Relaxed structures: Ca5Au4Mg

A uniaxial stress strained Ca5Au4Mg along [001]. Positive strain is tensile. Indices refer to the conventional cell of the ordered crystal (P4/mmm). The atoms and the rest of the lattice relaxed, so that the only stress is the imposed one.

Ca5Au4Mg (P4/mmm), relaxed in SOGGA (VASP):
{"group": "P4/mmm", "cell": {"a": 3.605, "c": 18.502}, "sites": [["Au", "2h", 0.5, 0.5, 0.0953], ["Au", "2h", 0.5, 0.5, 0.2854], ["Ca", "1a", 0, 0, 0], ["Ca", "2g", 0, 0, 0.1889], ["Ca", "2g", 0, 0, 0.376], ["Mg", "1d", 0.5, 0.5, 0.5]]}

Ca5Au4Mg (P4/mmm), -2.4% uniaxial strain along [001], relaxed in r2SCAN (VASP):
{"group": "P4/mmm", "cell": {"a": 3.676, "c": 18.342}, "sites": [["Au", "2h", 0.5, 0.5, 0.0958], ["Au", "2h", 0.5, 0.5, 0.2884], ["Ca", "1a", 0, 0, 0], ["Ca", "2g", 0, 0, 0.1902], ["Ca", "2g", 0, 0, 0.3786], ["Mg", "1d", 0.5, 0.5, 0.5]]}

Ca5Au4Mg (P4/mmm), -2.4% uniaxial strain along [001], relaxed in PBEsol (VASP):
{"group": "P4/mmm", "cell": {"a": 3.641, "c": 18.093}, "sites": [["Au", "2h", 0.5, 0.5, 0.0958], ["Au", "2h", 0.5, 0.5, 0.2886], ["Ca", "1a", 0, 0, 0], ["Ca", "2g", 0, 0, 0.1904], ["Ca", "2g", 0, 0, 0.3788], ["Mg", "1d", 0.5, 0.5, 0.5]]}

Ca5Au4Mg (P4/mmm), -2.4% uniaxial strain along [001], relaxed in SOGGA (VASP):
{"group": "P4/mmm", "cell": {"a": 3.632, "c": 18.055}, "sites": [["Au", "2h", 0.5, 0.5, 0.0956], ["Au", "2h", 0.5, 0.5, 0.2873], ["Ca", "1a", 0, 0, 0], ["Ca", "2g", 0, 0, 0.19], ["Ca", "2g", 0, 0, 0.3783], ["Mg", "1d", 0.5, 0.5, 0.5]]}

Ca5Au4Mg (P4/mmm), -1.2% uniaxial strain along [001], relaxed in r2SCAN (VASP):
{"group": "P4/mmm", "cell": {"a": 3.662, "c": 18.568}, "sites": [["Au", "2h", 0.5, 0.5, 0.0956], ["Au", "2h", 0.5, 0.5, 0.2874], ["Ca", "1a", 0, 0, 0], ["Ca", "2g", 0, 0, 0.1896], ["Ca", "2g", 0, 0, 0.3774], ["Mg", "1d", 0.5, 0.5, 0.5]]}

Ca5Au4Mg (P4/mmm), -1.2% uniaxial strain along [001], relaxed in PBEsol (VASP):
{"group": "P4/mmm", "cell": {"a": 3.628, "c": 18.316}, "sites": [["Au", "2h", 0.5, 0.5, 0.0957], ["Au", "2h", 0.5, 0.5, 0.2875], ["Ca", "1a", 0, 0, 0], ["Ca", "2g", 0, 0, 0.1898], ["Ca", "2g", 0, 0, 0.3775], ["Mg", "1d", 0.5, 0.5, 0.5]]}

Ca5Au4Mg (P4/mmm), -1.2% uniaxial strain along [001], relaxed in SOGGA (VASP):
{"group": "P4/mmm", "cell": {"a": 3.618, "c": 18.277}, "sites": [["Au", "2h", 0.5, 0.5, 0.0955], ["Au", "2h", 0.5, 0.5, 0.2863], ["Ca", "1a", 0, 0, 0], ["Ca", "2g", 0, 0, 0.1894], ["Ca", "2g", 0, 0, 0.3771], ["Mg", "1d", 0.5, 0.5, 0.5]]}

Ca5Au4Mg (P4/mmm), +1.2% uniaxial strain along [001], relaxed in r2SCAN (VASP):
{"group": "P4/mmm", "cell": {"a": 3.635, "c": 19.019}, "sites": [["Au", "2h", 0.5, 0.5, 0.0949], ["Au", "2h", 0.5, 0.5, 0.2856], ["Ca", "1a", 0, 0, 0], ["Ca", "2g", 0, 0, 0.1887], ["Ca", "2g", 0, 0, 0.3753], ["Mg", "1d", 0.5, 0.5, 0.5]]}

Ca5Au4Mg (P4/mmm), +1.2% uniaxial strain along [001], relaxed in PBEsol (VASP):
{"group": "P4/mmm", "cell": {"a": 3.601, "c": 18.761}, "sites": [["Au", "2h", 0.5, 0.5, 0.095], ["Au", "2h", 0.5, 0.5, 0.2856], ["Ca", "1a", 0, 0, 0], ["Ca", "2g", 0, 0, 0.1888], ["Ca", "2g", 0, 0, 0.3753], ["Mg", "1d", 0.5, 0.5, 0.5]]}

Ca5Au4Mg (P4/mmm), +1.2% uniaxial strain along [001], relaxed in SOGGA (VASP):
{"group": "P4/mmm", "cell": {"a": 3.591, "c": 18.721}, "sites": [["Au", "2h", 0.5, 0.5, 0.0949], ["Au", "2h", 0.5, 0.5, 0.2846], ["Ca", "1a", 0, 0, 0], ["Ca", "2g", 0, 0, 0.1884], ["Ca", "2g", 0, 0, 0.375], ["Mg", "1d", 0.5, 0.5, 0.5]]}

Ca5Au4Mg (P4/mmm), +2.4% uniaxial strain along [001], relaxed in r2SCAN (VASP):
{"group": "P4/mmm", "cell": {"a": 3.621, "c": 19.244}, "sites": [["Au", "2h", 0.5, 0.5, 0.0944], ["Au", "2h", 0.5, 0.5, 0.2847], ["Ca", "1a", 0, 0, 0], ["Ca", "2g", 0, 0, 0.1882], ["Ca", "2g", 0, 0, 0.3743], ["Mg", "1d", 0.5, 0.5, 0.5]]}

Ca5Au4Mg (P4/mmm), +2.4% uniaxial strain along [001], relaxed in PBEsol (VASP):
{"group": "P4/mmm", "cell": {"a": 3.587, "c": 18.983}, "sites": [["Au", "2h", 0.5, 0.5, 0.0945], ["Au", "2h", 0.5, 0.5, 0.2847], ["Ca", "1a", 0, 0, 0], ["Ca", "2g", 0, 0, 0.1882], ["Ca", "2g", 0, 0, 0.3743], ["Mg", "1d", 0.5, 0.5, 0.5]]}

Ca5Au4Mg (P4/mmm), +2.4% uniaxial strain along [001], relaxed in SOGGA (VASP):
{"group": "P4/mmm", "cell": {"a": 3.576, "c": 18.943}, "sites": [["Au", "2h", 0.5, 0.5, 0.0944], ["Au", "2h", 0.5, 0.5, 0.2839], ["Ca", "1a", 0, 0, 0], ["Ca", "2g", 0, 0, 0.1879], ["Ca", "2g", 0, 0, 0.3741], ["Mg", "1d", 0.5, 0.5, 0.5]]}

Ca5Au4Mg (P4/mmm), +2.4% uniaxial strain along [001], other dimensions held, relaxed in r2SCAN (VASP):
{"group": "P4/mmm", "cell": {"a": 3.649, "c": 19.244}, "sites": [["Au", "2h", 0.5, 0.5, 0.0943], ["Au", "2h", 0.5, 0.5, 0.2843], ["Ca", "1a", 0, 0, 0], ["Ca", "2g", 0, 0, 0.1878], ["Ca", "2g", 0, 0, 0.3736], ["Mg", "1d", 0.5, 0.5, 0.5]]}

Ca5Au4Mg (P4/mmm), +2.4% uniaxial strain along [001], other dimensions held, relaxed in PBEsol (VASP):
{"group": "P4/mmm", "cell": {"a": 3.615, "c": 18.983}, "sites": [["Au", "2h", 0.5, 0.5, 0.0944], ["Au", "2h", 0.5, 0.5, 0.2842], ["Ca", "1a", 0, 0, 0], ["Ca", "2g", 0, 0, 0.1878], ["Ca", "2g", 0, 0, 0.3735], ["Mg", "1d", 0.5, 0.5, 0.5]]}

Ca5Au4Mg (P4/mmm), +2.4% uniaxial strain along [001], other dimensions held, relaxed in SOGGA (VASP):
{"group": "P4/mmm", "cell": {"a": 3.605, "c": 18.943}, "sites": [["Au", "2h", 0.5, 0.5, 0.0942], ["Au", "2h", 0.5, 0.5, 0.2832], ["Ca", "1a", 0, 0, 0], ["Ca", "2g", 0, 0, 0.1875], ["Ca", "2g", 0, 0, 0.3732], ["Mg", "1d", 0.5, 0.5, 0.5]]}
